Relaxed structures: Tl2As2SnS6

In Tl2As2SnS6, one As atom in 6 was replaced by Cd or Pb. All runs used one cell of 33 atoms, in which the atoms and the lattice relaxed.

Cd substituting for As in Tl2As2SnS6 (P-3), 1 in 6, relaxed in r2SCAN (VASP):
{"group": "R3", "cell": {"a": 11.622, "c": 22.09}, "sites": [["As", "3a", 0, 0, 0.6484], ["As", "3a", 0, 0, 0.9801], ["As", "9b", 0.005, 0.671, 0.354], ["Cd", "3a", 0, 0, 0.3134], ["S", "9b", 0.0435, 0.1842, 0.9278], ["S", "9b", 0.0519, 0.2096, 0.2561], ["S", "9b", 0.0647, 0.1893, 0.5962], ["S", "9b", 0.1841, 0.8048, 0.7398], ["S", "9b", 0.1897, 0.38, 0.4062], ["S", "9b", 0.1971, 0.7965, 0.0672], ["Sn", "9b", 0.0013, 0.3364, 0.3311], ["Tl", "3a", 0, 0, 0.1362], ["Tl", "3a", 0, 0, 0.4785], ["Tl", "3a", 0, 0, 0.8007], ["Tl", "9b", 0.015, 0.6693, 0.8691]]}

Cd substituting for As in Tl2As2SnS6 (P-3), 1 in 6, relaxed in PBE (VASP):
{"group": "R3", "cell": {"a": 11.676, "c": 22.632}, "sites": [["As", "3a", 0, 0, 0.6505], ["As", "3a", 0, 0, 0.9823], ["As", "9b", 0.0057, 0.6721, 0.3518], ["Cd", "3a", 0, 0, 0.3162], ["S", "9b", 0.0524, 0.1876, 0.9299], ["S", "9b", 0.057, 0.2107, 0.2579], ["S", "9b", 0.07, 0.1912, 0.5982], ["S", "9b", 0.186, 0.7994, 0.7374], ["S", "9b", 0.1933, 0.8067, 0.4043], ["S", "9b", 0.2005, 0.7915, 0.0651], ["Sn", "9b", 0.001, 0.3356, 0.331], ["Tl", "3a", 0, 0, 0.1378], ["Tl", "3a", 0, 0, 0.4815], ["Tl", "3a", 0, 0, 0.8029], ["Tl", "9b", 0.0136, 0.667, 0.8674]]}

Pb substituting for As in Tl2As2SnS6 (P-3), 1 in 6, spin-polarized, relaxed in r2SCAN (VASP):
{"group": "R3", "cell": {"a": 11.7, "c": 21.877}, "sites": [["As", "3a", 0, 0, 0.6463], ["As", "3a", 0, 0, 0.9762], ["As", "9b", 0.0007, 0.6687, 0.0228], ["Pb", "3a", 0, 0, 0.324], ["S", "9b", 0.0301, 0.1786, 0.9241], ["S", "9b", 0.0365, 0.1999, 0.2532], ["S", "9b", 0.0612, 0.1878, 0.5945], ["S", "9b", 0.1826, 0.813, 0.4059], ["S", "9b", 0.1831, 0.8136, 0.7411], ["S", "9b", 0.1843, 0.8153, 0.0738], ["Sn", "9b", 0.0016, 0.3366, 0.3304], ["Tl", "3a", 0, 0, 0.129], ["Tl", "3a", 0, 0, 0.4763], ["Tl", "3a", 0, 0, 0.796], ["Tl", "9b", 0.0235, 0.6764, 0.8717]]}

Pb substituting for As in Tl2As2SnS6 (P-3), 1 in 6, spin-polarized, relaxed in PBE (VASP):
{"group": "R3", "cell": {"a": 11.777, "c": 22.461}, "sites": [["As", "3a", 0, 0, 0.6483], ["As", "3a", 0, 0, 0.9774], ["As", "9b", 0.0005, 0.6658, 0.6877], ["Pb", "3a", 0, 0, 0.3266], ["S", "9b", 0.0375, 0.1818, 0.9257], ["S", "9b", 0.0393, 0.2007, 0.2549], ["S", "9b", 0.0678, 0.1898, 0.5965], ["S", "9b", 0.1854, 0.809, 0.7388], ["S", "9b", 0.186, 0.8095, 0.4038], ["S", "9b", 0.1877, 0.8109, 0.0717], ["Sn", "9b", 0.0017, 0.3313, 0.6632], ["Tl", "3a", 0, 0, 0.1282], ["Tl", "3a", 0, 0, 0.4805], ["Tl", "3a", 0, 0, 0.7971], ["Tl", "9b", 0.0256, 0.6743, 0.8717]]}
